ScAs3Se6 (R3m)

This crystal was modelled from ScSb3Se6 (R3m; itself made from BiSb3Te6 by substitution) by replacing Sb by As.

Structure relaxed by r2SCAN+D3(BJ) in our DFT code. Also run on that structure: G0W0@PBEsol (VASP). Relaxed separately: rVV10 (our DFT code).

Computing times, on virtual CPUs of a shared AMD EPYC server
Method | k-points | One run
r2SCAN+D3(BJ) (our DFT code) | 7×7×7 | 2.6 min on 1 CPU
rVV10 (our DFT code) | 7×7×7 | 1.7 min on 1 CPU
r2SCAN+rVV10 (VASP) | 7×7×7 | not given
mBEEF (VASP) | 7×7×7 | not given
r2SCAN0 (VASP) | 4×4×4 | not given
HSE06+D3(BJ) (VASP) | 4×4×4 | not given
G0W0@PBEsol (VASP) | 3×3×3 | not given
evGW0@r2SCAN (VASP) | 3×3×3 | not given
One run is the wall time to compute the 10-atom cell from scratch, at fixed geometry with those k-points, plus any analysis of its bands, orbitals and charges, which differs between methods.

The G0W0@PBEsol gap is rough, as its basis and k-mesh aren't fully converged.

The crystal is trigonal (R3m). Its primitive cell in extended XYZ format, in Å:
10
Lattice="1.8928 3.2784 0 -1.8928 3.2784 0 0 -2.1856 18.6288" pbc="T T T"
Sc 0 4.371 7.543
Se 0 2.186 3.176
Se 0 4.371 12.521
Se 0 0 6.149
Se 0 2.186 15.429
Se 0 4.371 18.596
Se 0 2.186 9.29
As 0 0 16.891
As 0 4.371 1.743
As 0 0 11.12

Sc has 6 Se at 2.59 to 2.80 Å; As has 6 Se at 2.60 to 2.85 Å.

At 0 K, r2SCAN+D3(BJ) finds no imaginary vibration at the zone centre, though the machine-learned potential PET-OMat-S+D3(BJ) finds a vibration that is very soft or unstable.

Property | r2SCAN+D3(BJ) | G0W0@PBEsol | rVV10
Band gap (eV) | 0.79 | 0.94 | 0.53
Formation energy (eV/atom) | −0.552 | n/a | −0.489
Volume per atom (Å³) | 23.12 | n/a | 24.23
Harmonic-mean electron mass (m_e) | 0.193 | n/a | 0.186
Harmonic-mean hole mass (m_e) | 0.56 | n/a | n/a

In r2SCAN+D3(BJ) the valence edge is mainly Se p. The self-consistent evGW0@r2SCAN in the program VASP gives a band gap of 1.06 eV. r2SCAN0 typically makes a semiconductor's gap 0.7 eV too wide. The hybrid r2SCAN0 in the program VASP disagrees on the band gap, giving 1.78 eV.